Relaxed structures: GdAgCu4

One point defect at a time was put into GdAgCu4: Cu vacancy; Ag-on-Cu antisite; H interstitial. The perfect cell has 24 atoms. Its lattice was held, and the atoms relaxed.

GdAgCu4 (F-43m), spin-polarized, relaxed in r2SCAN:
{"group": "F-43m", "cell": {"a": 7.114}, "sites": [["Ag", "4c", 0.25, 0.25, 0.25], ["Cu", "16e", 0.1237, 0.1237, 0.6237], ["Gd", "4a", 0, 0, 0]]}

A neutral Cu vacancy in GdAgCu4 (F-43m), 24-atom cell, spin-polarized, relaxed in PBEsol:
{"group": "R3m", "cell": {"a": 9.976, "c": 12.219}, "sites": [["Ag", "3a", 0, 0, 0.7498], ["Ag", "9b", 0.0028, 0.5014, 0.7509], ["Cu", "9b", 0.0022, 0.5011, 0.3753], ["Cu", "9b", 0.0816, 0.1631, 0.5418], ["Cu", "9b", 0.1667, 0.0834, 0.2065], ["Cu", "18c", 0.0019, 0.2525, 0.8747], ["Gd", "3a", 0, 0, 0.9984], ["Gd", "9b", 0.0057, 0.5029, 0.0013]]}

A neutral Cu vacancy in GdAgCu4 (F-43m), 24-atom cell, spin-polarized, relaxed in r2SCAN:
{"group": "R3m", "cell": {"a": 10.061, "c": 12.323}, "sites": [["Ag", "3a", 0, 0, 0.7497], ["Ag", "9b", 0.0028, 0.5014, 0.7511], ["Cu", "9b", 0.0022, 0.5011, 0.3753], ["Cu", "9b", 0.0814, 0.1629, 0.5427], ["Cu", "9b", 0.1669, 0.0835, 0.2054], ["Cu", "18c", 0.0021, 0.2528, 0.8746], ["Gd", "3a", 0, 0, 0.998], ["Gd", "9b", 0.0066, 0.5033, 0.0015]]}

A neutral Ag-on-Cu antisite in GdAgCu4 (F-43m), 24-atom cell, spin-polarized, relaxed in PBEsol:
{"group": "R3m", "cell": {"a": 9.976, "c": 12.219}, "sites": [["Ag", "3a", 0, 0, 0.3766], ["Ag", "3a", 0, 0, 0.7507], ["Ag", "9b", 0.0043, 0.5021, 0.7502], ["Cu", "9b", 0.0838, 0.1676, 0.5468], ["Cu", "9b", 0.1668, 0.3336, 0.7093], ["Cu", "9b", 0.1698, 0.0849, 0.2031], ["Cu", "18c", 0.0016, 0.2507, 0.8744], ["Gd", "3a", 0, 0, 0.9979], ["Gd", "9b", 0.1678, 0.3356, 0.3334]]}

A neutral Ag-on-Cu antisite in GdAgCu4 (F-43m), 24-atom cell, spin-polarized, relaxed in r2SCAN:
{"group": "R3m", "cell": {"a": 10.061, "c": 12.323}, "sites": [["Ag", "3a", 0, 0, 0.3768], ["Ag", "3a", 0, 0, 0.7506], ["Ag", "9b", 0.0045, 0.5023, 0.7502], ["Cu", "9b", 0.0838, 0.1676, 0.5469], ["Cu", "9b", 0.1668, 0.3336, 0.7094], ["Cu", "9b", 0.1702, 0.0851, 0.2029], ["Cu", "18c", 0.0018, 0.2509, 0.8744], ["Gd", "3a", 0, 0, 0.9977], ["Gd", "9b", 0.1679, 0.3359, 0.3335]]}

A neutral H interstitial in GdAgCu4 (F-43m), 24-atom cell, spin-polarized, relaxed in PBEsol:
{"group": "Cmm2", "cell": {"a": 9.976, "b": 9.976, "c": 7.054}, "sites": [["Ag", "2a", 0, 0, 0.7749], ["Ag", "2b", 0, 0.5, 0.747], ["Ag", "4c", 0.25, 0.25, 0.2506], ["Cu", "4d", 0.1231, 0.5, 0.3778], ["Cu", "4d", 0.1341, 0, 0.367], ["Cu", "4e", 0, 0.1263, 0.1222], ["Cu", "4e", 0, 0.3732, 0.1246], ["Cu", "8f", 0.1241, 0.2488, 0.8765], ["Cu", "8f", 0.2467, 0.3756, 0.6238], ["Gd", "4d", 0.2458, 0.5, 0.0003], ["Gd", "4e", 0, 0.246, 0.5007], ["H", "2a", 0, 0, 0.5109]]}

A neutral H interstitial in GdAgCu4 (F-43m), 24-atom cell, spin-polarized, relaxed in r2SCAN:
{"group": "Cmm2", "cell": {"a": 10.061, "b": 10.061, "c": 7.114}, "sites": [["Ag", "2a", 0, 0, 0.7751], ["Ag", "2b", 0, 0.5, 0.7467], ["Ag", "4c", 0.25, 0.25, 0.2508], ["Cu", "4d", 0.1233, 0.5, 0.378], ["Cu", "4d", 0.1343, 0, 0.3679], ["Cu", "4e", 0, 0.1264, 0.1215], ["Cu", "4e", 0, 0.3728, 0.1249], ["Cu", "8f", 0.1239, 0.2487, 0.8766], ["Cu", "8f", 0.2462, 0.3756, 0.624], ["Gd", "4d", 0.2456, 0.5, 0.0008], ["Gd", "4e", 0, 0.2455, 0.5005], ["H", "2a", 0, 0, 0.5078]]}
